Relaxed structures: BaMnCoP2

The outermost plane of Mn on both faces of a (100) film of BaMnCoP2 was replaced by Ti, Ni or Cu. The film has 20 atoms in its cell. They relaxed, at the in-plane lattice that an earlier step gave it.

A (100) film of BaMnCoP2, about 8 Å thick, spin-polarized, relaxed in PBEsol:
20
Lattice="3.7778 0 0 0 12.1545 0 0 0 18.6666" pbc="T T F"
P 1.889 2.162 6.237
Mn 0 3.241 6.514
Ba 1.889 6.364 6.556
P 1.889 9.658 6.553
Co 0 8.778 6.972
Ba 0 12.075 7.761
Co 1.889 3.274 8.188
P 0 4.45 8.405
Mn 1.889 8.995 8.689
P 0 7.853 8.892
P 1.889 1.776 9.774
Mn 0 2.918 9.978
P 1.889 10.527 10.261
Co 0 9.351 10.478
Ba 1.889 5.997 10.905
Co 1.889 2.701 11.694
Ba 0 0.287 12.11
P 0 3.581 12.114
Mn 1.889 9.319 12.153
P 0 8.239 12.43

A (100) film of BaMnCoP2, about 8 Å thick, spin-polarized, relaxed in r2SCAN (doubtful):
20
Lattice="3.7778 0 0 0 12.1545 0 0 0 18.6666" pbc="T T F"
P 1.889 2.025 6.101
Mn 0 3.223 6.269
Ba 1.889 6.438 6.436
P 1.889 9.647 6.41
Co 0 8.859 6.991
Ba 0 12.075 7.719
Co 1.889 3.212 8.079
P 0 4.462 8.199
Mn 1.889 9.096 8.703
P 0 7.815 8.893
P 1.889 1.738 9.773
Mn 0 3.018 9.964
P 1.889 10.539 10.467
Co 0 9.289 10.588
Ba 1.889 5.997 10.948
Co 1.889 2.781 11.676
Ba 0 0.361 12.23
P 0 3.569 12.256
Mn 1.889 9.3 12.397
P 0 8.102 12.565

A (100) film of BaMnCoP2, about 8 Å thick, with Ti for the outermost Mn, spin-polarized, relaxed in PBEsol:
20
Lattice="3.7778 0 0 0 12.1545 0 0 0 19.1932" pbc="T T F"
P 1.889 1.903 6.488
Ti 0 3.25 6.507
Ba 1.889 6.446 6.785
P 1.889 9.705 6.824
Co 0 8.877 7.281
Ba 0 12.034 8.155
Co 1.889 3.233 8.37
P 0 4.463 8.555
Mn 1.889 9.05 8.996
P 0 7.89 9.165
P 1.889 1.813 10.028
Mn 0 2.973 10.197
P 1.889 10.54 10.638
Co 0 9.311 10.823
Ba 1.889 5.956 11.039
Co 1.889 2.799 11.912
Ba 0 0.368 12.408
P 0 3.628 12.369
P 0 7.98 12.705
Ti 1.889 9.328 12.686

A (100) film of BaMnCoP2, about 8 Å thick, with Ti for the outermost Mn, spin-polarized, relaxed in r2SCAN (doubtful):
20
Lattice="3.7778 0 0 0 12.1545 0 0 0 19.1932" pbc="T T F"
P 1.889 1.933 6.382
Ti 0 3.296 6.514
Ba 1.889 6.432 6.59
P 1.889 9.646 6.685
Co 0 8.877 7.242
Ba 0 12.049 8.07
Co 1.889 3.181 8.403
P 0 4.537 8.532
Mn 1.889 9.068 8.978
P 0 7.832 9.095
P 1.889 1.755 10.099
Mn 0 2.991 10.215
P 1.889 10.614 10.661
Co 0 9.258 10.791
Ba 1.889 5.972 11.123
Co 1.889 2.799 11.951
P 0 3.568 12.508
Ba 0 0.355 12.604
Ti 1.889 9.373 12.679
P 0 8.01 12.811

A (100) film of BaMnCoP2, about 8 Å thick, with Ni for the outermost Mn, spin-polarized, relaxed in PBEsol:
20
Lattice="3.7778 0 0 0 12.1545 0 0 0 19.1932" pbc="T T F"
P 1.889 2.427 6.606
P 1.889 9.618 6.674
Ba 1.889 6.154 6.803
Ni 0 3.286 7.023
Co 0 8.735 7.091
Ba 0 12.143 7.924
Co 1.889 3.293 8.64
Mn 1.889 8.959 8.792
P 0 4.419 8.868
P 0 7.816 9.02
P 1.889 1.739 10.173
P 1.889 10.496 10.326
Mn 0 2.881 10.401
Co 0 9.371 10.553
Ba 1.889 6.066 11.269
Co 1.889 2.657 12.102
Ni 1.889 9.363 12.171
Ba 0 0.077 12.39
P 0 3.54 12.519
P 0 8.504 12.587

A (100) film of BaMnCoP2, about 8 Å thick, with Ni for the outermost Mn, spin-polarized, relaxed in r2SCAN (doubtful):
20
Lattice="3.7778 0 0 0 12.1545 0 0 0 19.1932" pbc="T T F"
P 1.889 2.418 6.539
P 1.889 9.538 6.486
Ba 1.889 6.159 6.673
Ni 0 3.256 6.967
Co 0 8.776 7.072
Ba 0 12.139 7.856
Co 1.889 3.27 8.606
P 0 4.467 8.751
Mn 1.889 9.037 8.768
P 0 7.79 9
P 1.889 1.713 10.193
Mn 0 2.959 10.425
P 1.889 10.544 10.442
Co 0 9.348 10.587
Ba 1.889 6.062 11.337
Co 1.889 2.698 12.121
Ni 1.889 9.333 12.226
Ba 0 0.082 12.52
P 0 3.461 12.707
P 0 8.496 12.654

A (100) film of BaMnCoP2, about 8 Å thick, with Cu for the outermost Mn, spin-polarized, relaxed in PBEsol:
20
Lattice="3.7778 0 0 0 12.1545 0 0 0 19.1932" pbc="T T F"
P 1.889 2.155 6.496
Cu 0 3.153 6.832
P 1.889 9.643 6.807
Ba 1.889 6.371 6.859
Co 0 8.783 7.253
Ba 0 12.093 7.982
Co 1.889 3.294 8.409
P 0 4.453 8.692
Mn 1.889 9.039 8.949
P 0 7.866 9.18
P 1.889 1.789 10.013
Mn 0 2.962 10.244
P 1.889 10.531 10.501
Co 0 9.371 10.784
Ba 1.889 6.015 11.211
Co 1.889 2.706 11.941
Ba 0 0.293 12.334
P 0 3.566 12.386
Cu 1.889 9.231 12.362
P 0 8.232 12.698

A (100) film of BaMnCoP2, about 8 Å thick, with Cu for the outermost Mn, spin-polarized, relaxed in r2SCAN (doubtful):
20
Lattice="3.7778 0 0 0 12.1545 0 0 0 19.1932" pbc="T T F"
P 1.889 2.257 6.404
P 1.889 9.548 6.529
Ba 1.889 6.259 6.694
Cu 0 3.202 6.855
Co 0 8.795 7.139
Ba 0 12.124 7.858
Co 1.889 3.271 8.492
P 0 4.511 8.681
Mn 1.889 9.085 8.829
P 0 7.8 9.069
P 1.889 1.723 10.124
Mn 0 3.008 10.364
P 1.889 10.588 10.512
Co 0 9.348 10.702
Ba 1.889 6.047 11.336
Co 1.889 2.717 12.055
Cu 1.889 9.279 12.338
Ba 0 0.181 12.499
P 0 3.471 12.664
P 0 8.334 12.789
